Cs2PdHgI5Cl (Fmm2)

This crystal was built from Cs2PdHgCl6 (I4/mmm) by replacing 83.3% of the Cl by I in an ordered pattern.

The geometry is from PBE (our DFT code, 420 eV cutoff) under symmetry constraints. Single-point runs followed with the hybrid HSE06@PBE (GPAW). Values from the machine-learned potential SevenNet-0 follow a separate relaxation.

Computing times, on virtual CPUs of a shared Intel Xeon (Granite Rapids) server
Method | k-points | One run
PBE (our DFT code) | 4×4×4 | 3.3 min on 1 CPU
revTPSS (VASP) | 4×4×4 | not given
HSE06@PBE (GPAW) | 2×2×2 | not given
SevenNet-0 | n/a | under 1 s on 1 CPU
One run is the wall time to compute the 10-atom cell from scratch, at fixed geometry with those k-points, plus any analysis of its bands, orbitals and charges, which differs between methods.

A machine-learned potential finds that this structure, once disturbed, distorts and gains at least 6 meV per atom. The HSE06@PBE k-mesh misses a band edge, which was reached by a step of 0.31 eV along the PBE bands. Spin-orbit coupling is left out of the properties listed below, though the crystal holds Hg and I. The formation energy's elemental references include the I2 molecule.

The crystal is orthorhombic (Fmm2). Its primitive cell in fractional coordinates:
a, b, c = 8.378, 8.378, 8.555 Å; α, β, γ = 119.93°, 119.93°, 88.91°
I 0.7338 0.715 0
I 0.285 0.2662 0
I 0.2049 0.2304 0.4354
I 0.7696 0.7951 0.5646
I 0.2132 0.7868 0
Cl 0.7857 0.2143 0
Pd 0.9886 0.0114 0
Cs 0.7498 0.2502 0.5
Cs 0.2498 0.7502 0.5
Hg 0.5195 0.4805 0

Property | Method and value
Band gap (eV) | PBE gives 1.10, HSE06@PBE gives 1.78
Formation energy (eV/atom) | PBE gives −0.966, SevenNet-0 gives −0.979
Volume per atom (Å³) | PBE gives 42.93, SevenNet-0 gives 43.26
Harmonic-mean electron mass (m_e) | PBE gives 0.575

In PBE the gap is indirect; the valence edge is mainly I p. Local-orbital PW91 in the program SIESTA disagrees on the harmonic-mean electron mass, giving 0.423 m_e.

At 0 K, PBE finds it unstable, with imaginary vibration at the zone centre (down to 25i cm⁻¹).